Monoclinic Na2Cu2SnTe4 from first principles

This crystal was built from Na2Cu2ZrS4 (C2/m) by replacing S by Te, then replacing Zr by Sn.

Method
The DFT code relaxed the cell in r2SCAN, with the DFT code's soft PAW datasets, plane waves to 500 eV, Gaussian smearing of 0.1 eV. A copy was also relaxed with the hybrid HSE06, PBEsol and the machine-learned potential MACE-MPA-0.

Computing times, on virtual CPUs of a shared AMD EPYC server
Method | k-points | One run
r2SCAN | 8×5×8 | 75 s on 2 CPUs
PBEsol | 8×5×8 | 1.8 min on 1 CPU
HSE06 | 8×5×8 | 47 s on 16 CPUs
MACE-MPA-0 | n/a | under 1 s on 1 CPU
One run is the wall time to compute the 9-atom cell from scratch, at fixed geometry with those k-points, plus any analysis of its bands, orbitals and charges, which differs between methods.

HSE06 tends to make a metal's bands too wide and its moments too large, so a GGA is often nearer to measurement. The density of states is a broadened average over interpolated bands, and can be 20% or more from the value at the Fermi level itself.

Properties
Property | r2SCAN | HSE06 | PBEsol | MACE-MPA-0
Formation energy (eV/atom) | −0.478 | −0.486 | −0.382 | −0.422
Volume per atom (Å³) | 26.86 | 26.82 | 25.99 | 27.69
Bulk modulus (GPa) | n/a | n/a | 32 | n/a
Density of states at E_F (states/eV per atom) | 0.31 | 0.24 | 0.35 | n/a
Shear modulus (GPa) | n/a | n/a | 13 | n/a
Debye temperature from elasticity (K) | n/a | n/a | 170 | n/a
Highest phonon at Γ (cm⁻¹) | 181 | n/a | 185 | 155

It has no band gap in r2SCAN, and the states at the Fermi level are mainly Te p. It has none in HSE06 either.

Stability
At 0 K, r2SCAN finds no imaginary vibration at the zone centre, though MACE-MPA-0 finds almost no stiffness against one strain.

Structure
The crystal is monoclinic (C2/m). Its primitive cell in extended XYZ format, in Å:
9
Lattice="0 4.1436 0 -3.346 0 7.3981 7.9893 -2.0718 -0.2265" pbc="T T T"
Na 0.225 0 4.039
Na 4.419 2.072 3.133
Te 2.654 0 1.409
Te 1.99 2.072 5.763
Te 6.838 0 1.605
Te -2.194 2.072 5.567
Cu 4.762 0 -0.107
Cu -0.119 2.072 7.279
Sn 0 0 0